Al2LaPtGa (I4mm)

Al2LaPtGa was built from Mg2LaPtGa (I4mm) by replacing Mg by Al.

Method
Structure relaxed by PBEsol in our DFT code. Relaxed separately: the machine-learned potential PET-MAD-S 1.6.

Computing times, on virtual CPUs of a shared AMD EPYC server
Method | k-points | One run
PBEsol (our DFT code) | 9×9×9 | 26 s on 1 CPU
r2SCAN (our DFT code) | 9×9×9 | 28 s on 1 CPU
mBEEF (VASP) | 9×9×9 | not given
HSE06 (our DFT code) | 7×7×7 | 31 s on 4 CPUs
PET-MAD-S 1.6 | n/a | under 1 s on 1 CPU
One run is the wall time to compute the 5-atom cell from scratch, at fixed geometry with those k-points, plus any analysis of its bands, orbitals and charges, which differs between methods.

The plasma energy is the unscreened one, from the bands' slopes on the Fermi surface, which was sampled on a fine grid of its own, and not on the k-mesh. It is not the plasmon's energy, which is shifted by transitions between bands. Among metals that have been measured, Drude fits to optical data mostly come within 10% of such values for simple and noble metals. They are up to about 40% lower for transition metals and their compounds, and lower still for strongly correlated ones. The mean over directions is a root mean square. Spin-orbit coupling can matter with Pt: in tests on metals with 5d elements, it lowered the plasma energy by 5% typically and 17% at most. The resistivity is only the part that phonons cause in a perfect, ordered crystal, by the Boltzmann equation with harmonic phonons and no thermal expansion. In tests, half of 74 compounds measured 1.1 to 2 times r2SCAN's value, or 1.2 to 2.1 times PBEsol's, in part from their defects. A quarter measured more, carbides often several times as much, and a few about a third less than was computed. Spin-orbit coupling is left out, and can matter with Pt: in tests with Ta, W, Re, Ir and Pt, leaving it out put the resistivity 4 to 36% low. The mean over directions is the inverse of the mean conductivity, and is near a polycrystal's value.

Structure
Tetragonal, I4mm (No. 107), with a = 4.278 Å, c = 10.759 Å
Al 4b (0, 1/2, 0.2607)
Ga 2a (0, 0, 0.6086)
La 2a (0, 0, 0.0199)
Pt 2a (0, 0, 0.3766)

Properties
Formation energy (eV/atom): PBEsol gives −0.903, PET-MAD-S 1.6 gives −0.993
Volume per atom (Å³): PBEsol gives 19.69, PET-MAD-S 1.6 gives 20.04
Resistivity from phonons at 300 K (mean over directions), in μΩ cm: PBEsol gives 28.7
Drude plasma energy (mean over directions), in eV: PBEsol gives 4.19

It has no band gap in PBEsol. It has none in HSE06 either.

Stability
At 0 K, PBEsol finds no imaginary vibration in a supercell of 135 atoms.